Crystal record: Zr10Al3P3 (P-62m)

This crystal was built from Zr10Al3Sb3 (P-62m) by replacing Sb by P.

How was it computed?
PBE: plane-wave DFT (VASP), gave the structure
SevenNet-0: machine-learned potential, relaxed for itself
r2SCAN: meta-GGA DFT (VASP), at the PBE geometry

Computing times, on virtual CPUs of a shared server
Method | k-points | One run
PBE (VASP) | 4×4×5 | 4.3 min on 1 CPU
r2SCAN (VASP) | 4×4×5 | 4 min on 4 CPUs
SevenNet-0 | n/a | under 1 s on 1 CPU
One run is the wall time to compute the 16-atom cell from scratch, at fixed geometry with those k-points, plus any analysis of its bands, orbitals and charges, which differs between methods.

The density of states is a broadened average over interpolated bands, and can be 20% or more from the value at the Fermi level itself. The formation energy's elemental references include orthorhombic P.

Where are the atoms?
The crystal is hexagonal (P-62m). Its primitive cell in extended XYZ format, in Å:
16
Lattice="-4.0185 6.9603 0 -4.0185 -6.9603 0 0 0 5.5814" pbc="T T T"
Al -3.14 0 2.791
Al -2.448 4.241 2.791
Al -2.448 -4.241 2.791
Zr -4.019 2.32 4.198
Zr -4.019 -2.32 4.198
Zr -4.019 -2.32 1.383
Zr -4.019 2.32 1.383
Zr -6.016 0 2.791
Zr -1.011 1.75 2.791
Zr -1.011 -1.75 2.791
Zr -2.026 0 0
Zr -3.006 5.206 0
Zr -3.006 -5.206 0
P -4.914 0 0
P -1.562 2.705 0
P -1.562 -2.705 0

What does the calculation predict?
Formation energy (eV/atom): PBE gives −0.759, SevenNet-0 gives −0.745
Volume per atom (Å³): PBE gives 19.51, SevenNet-0 gives 19.76
Bulk modulus (GPa): SevenNet-0 gives 101
Density of states within 0.4 eV of E_F (states/eV per atom): PBE gives 0.60, r2SCAN gives 0.52

It has no band gap in PBE, and the states at the Fermi level are mainly Zr d.

What is known of its stability?
At 0 K, SevenNet-0 finds no imaginary vibration in a supercell of 32 atoms.